Relaxed structures: CoAs

Films of CoAs with (010) faces were cut to different thicknesses. Each has the bulk's composition, and bare surfaces. The in-plane lattice was held at the bulk's, and all atoms relaxed.

The (010) surface of CoAs (Pnma), 3.5 Å film, spin-polarized, relaxed in PBE (VASP):
8
Lattice="5.8616 0 0 0 5.265 0 0 0 14.747" pbc="T T F"
As 2.931 1.316 6.134
As 0 3.949 6.134
Co 1.465 0 7.373
Co 4.396 0 7.374
Co 1.466 2.633 7.373
Co 4.396 2.633 7.374
As 0 1.316 8.613
As 2.931 3.949 8.613

The (010) surface of CoAs (Pnma), 5.2 Å film, spin-polarized, relaxed in PBE (VASP):
12
Lattice="5.8616 0 0 0 5.265 0 0 0 16.4941" pbc="T T F"
As 2.564 1.033 6.449
As 0.367 3.666 6.449
Co 4.663 0.045 6.858
Co 4.13 2.678 6.858
As 5.552 1.631 8.247
Co 1.775 2.539 8.247
As 3.241 4.263 8.247
Co 1.156 5.171 8.247
Co 4.663 0.045 9.636
Co 4.13 2.678 9.636
As 2.564 1.033 10.045
As 0.367 3.666 10.045

The (010) surface of CoAs (Pnma), 7.0 Å film, spin-polarized, relaxed in PBE (VASP):
16
Lattice="5.8616 0 0 0 5.265 0 0 0 18.2411" pbc="T T F"
As 2.579 1.025 6.389
As 0.352 3.657 6.389
Co 4.648 0.039 6.802
Co 4.144 2.671 6.802
Co 1.704 2.594 8.124
Co 1.227 5.227 8.124
As 5.393 1.56 8.322
As 3.4 4.192 8.322
As 2.462 1.073 9.919
As 0.469 3.705 9.919
Co 4.635 0.038 10.117
Co 4.158 2.671 10.117
Co 1.717 2.594 11.439
Co 1.213 5.226 11.439
As 5.51 1.608 11.852
As 3.282 4.24 11.852
